Relaxed structures: Ga6AlAs5Sb2

One point defect at a time was put into Ga6AlAs5Sb2: As vacancy (site 3 of 3); As-on-Sb antisite. The perfect cell has 28 atoms. Its lattice was held, and the atoms relaxed.

Ga6AlAs5Sb2 (I-4m2), relaxed in r2SCAN (VASP):
{"group": "I-4m2", "cell": {"a": 4.11, "c": 40.639}, "sites": [["Al", "2b", 0, 0, 0.5], ["As", "2c", 0, 0.5, 0.25], ["As", "4f", 0, 0.5, 0.1136], ["As", "4f", 0, 0.5, 0.6818], ["Ga", "4e", 0, 0, 0.0795], ["Ga", "4e", 0, 0, 0.216], ["Ga", "4e", 0, 0, 0.3522], ["Sb", "4f", 0, 0.5, 0.54]]}

Ga6AlAs5Sb2 (I-4m2), relaxed in PBEsol (VASP):
{"group": "I-4m2", "cell": {"a": 4.104, "c": 40.562}, "sites": [["Al", "2b", 0, 0, 0.5], ["As", "2c", 0, 0.5, 0.25], ["As", "4f", 0, 0.5, 0.1136], ["As", "4f", 0, 0.5, 0.6818], ["Ga", "4e", 0, 0, 0.0795], ["Ga", "4e", 0, 0, 0.2159], ["Ga", "4e", 0, 0, 0.3522], ["Sb", "4f", 0, 0.5, 0.5401]]}

A neutral As vacancy (site 3 of 3) in Ga6AlAs5Sb2 (I-4m2), 28-atom cell, spin-polarized, relaxed in r2SCAN (VASP):
27
Lattice="-4.1101 4.1101 0 -4.1101 -4.1101 0 2.055 2.055 20.3193" pbc="T T T"
Al -2.068 -2.057 0.004
Sb -6.28 -0.008 1.65
Sb -2.174 0.003 1.65
Ga -4.25 0.014 3.287
Ga -0.14 -0.015 3.285
As -4.284 -2.056 4.679
As -4.318 2.055 4.719
Ga -2.233 2.052 6.076
Ga -2.303 -2.057 6.169
As -6.468 -0.058 7.542
As -2.359 0.053 7.544
Ga -0.333 -0.088 8.992
Ga -4.445 0.089 8.995
As -3.954 -2.055 10.147
Ga -5.567 2.054 10.754
Ga -1.427 2.052 11.937
As -1.873 -0.168 12.743
As -1.875 4.273 12.743
Ga -3.942 -0.005 14.19
Ga -3.943 4.109 14.193
As -3.97 2.052 15.611
As 0.1 2.053 15.617
Ga -6.068 2.054 17.01
Ga -1.955 2.058 17.049
Sb -2.039 -0.01 18.657
Sb -2.044 4.121 18.664
Al -0.004 4.107 20.314

A neutral As vacancy (site 3 of 3) in Ga6AlAs5Sb2 (I-4m2), 28-atom cell, spin-polarized, relaxed in PBEsol (VASP):
27
Lattice="-4.1039 4.1039 0 -4.1039 -4.1039 0 2.052 2.052 20.2808" pbc="T T T"
Al -2.064 -2.053 0.003
Sb -6.273 -0.007 1.654
Sb -2.176 0.004 1.655
Ga -4.245 0.02 3.295
Ga -0.141 -0.021 3.289
As -4.271 -2.054 4.676
As -4.305 2.052 4.732
Ga -2.213 2.05 6.084
Ga -2.297 -2.053 6.173
As -2.359 0.052 7.55
As -6.462 -0.055 7.55
Ga -0.334 -0.105 8.998
Ga -4.438 0.099 8.999
As -3.923 -2.055 10.135
Ga -5.529 2.048 10.728
Ga -1.421 2.05 11.916
As -1.886 -0.188 12.689
As -1.885 4.288 12.691
Ga -3.95 -0.007 14.14
Ga -3.953 4.109 14.14
As -3.965 2.051 15.561
As 0.089 2.051 15.572
Ga -6.061 2.048 16.959
Ga -1.957 2.055 17.007
Sb -2.035 -0.014 18.609
Sb -2.041 4.117 18.62
Al 0.001 4.102 20.274

A neutral As-on-Sb antisite in Ga6AlAs5Sb2 (I-4m2), 28-atom cell, relaxed in r2SCAN (VASP):
28
Lattice="-4.1101 4.1101 0 -4.1101 -4.1101 0 2.055 2.055 20.3193" pbc="T T T"
Al -6.165 -1.932 0.105
Al -6.166 1.932 0.105
As -6.165 0 1.643
Sb -2.055 0 1.593
Ga -4.176 0.001 3.133
Ga -4.044 4.109 3.133
As -4.11 -2.055 4.535
As -4.11 2.055 4.537
Ga -2.055 -2.033 5.939
Ga -2.055 2.033 5.939
As -6.165 0 7.321
As -2.055 0 7.355
Ga -4.118 0.002 8.739
Ga -4.102 4.108 8.739
As -4.11 -2.055 10.136
As -4.11 2.055 10.143
Ga -2.059 -2.052 11.541
Ga -2.051 2.052 11.541
As -2.055 0 12.947
As -2.055 4.11 12.942
Ga -4.111 0.015 14.348
Ga -4.109 4.095 14.348
As 0 2.055 15.727
As -4.11 2.055 15.781
Ga -2.09 -2.055 17.16
Ga -2.02 2.055 17.16
Sb -2.055 0 18.78
Sb -2.055 4.11 18.781

A neutral As-on-Sb antisite in Ga6AlAs5Sb2 (I-4m2), 28-atom cell, relaxed in PBEsol (VASP):
28
Lattice="-4.1039 4.1039 0 -4.1039 -4.1039 0 2.052 2.052 20.2808" pbc="T T T"
Al -6.157 -1.926 0.1
Al -6.155 1.926 0.1
As -6.156 0 1.646
Sb -2.052 0 1.586
Ga -4.169 0 3.125
Ga -4.039 4.104 3.125
As -4.104 -2.052 4.525
As -4.104 2.052 4.526
Ga -2.053 -2.029 5.926
Ga -2.051 2.029 5.926
As -6.156 0 7.306
As -2.052 0 7.344
Ga -4.114 0.002 8.724
Ga -4.094 4.102 8.724
As -4.104 -2.052 10.12
As -4.104 2.052 10.128
Ga -2.057 -2.048 11.524
Ga -2.047 2.048 11.524
As -2.052 0 12.927
As -2.052 4.104 12.921
Ga -4.106 0.017 14.324
Ga -4.102 4.087 14.324
As 0 2.052 15.694
As -4.104 2.052 15.755
Ga -2.089 -2.051 17.125
Ga -2.015 2.051 17.125
Sb -2.052 0 18.739
Sb -2.052 4.104 18.737
